Relaxed structures: Ca3Ag3P2As

In Ca3Ag3P2As, every As atom was replaced by Sb or Bi. Each began in the structure of Ca3Ag3P2As, and the atoms and the lattice relaxed within its symmetry.

Ca3Ag3P2As (P-6), relaxed in PBE (VASP):
{"group": "P-6", "cell": {"a": 7.13, "c": 4.233}, "sites": [["Ag", "3j", 0.0077, 0.2525, 0], ["As", "1e", "2/3", "1/3", 0], ["Ca", "3k", 0.0037, 0.5925, 0.5], ["P", "1b", 0, 0, 0.5], ["P", "1c", "1/3", "2/3", 0]]}

Ca3Ag3P2Sb (P-6), held on the lattice of Ca3Ag3P2As, relaxed in PBE (VASP):
{"group": "P-6", "cell": {"a": 7.13, "c": 4.233}, "sites": [["Ag", "3j", 0.0123, 0.2509, 0], ["Ca", "3k", 0.0157, 0.6031, 0.5], ["P", "1b", 0, 0, 0.5], ["P", "1c", "1/3", "2/3", 0], ["Sb", "1e", "2/3", "1/3", 0]]}
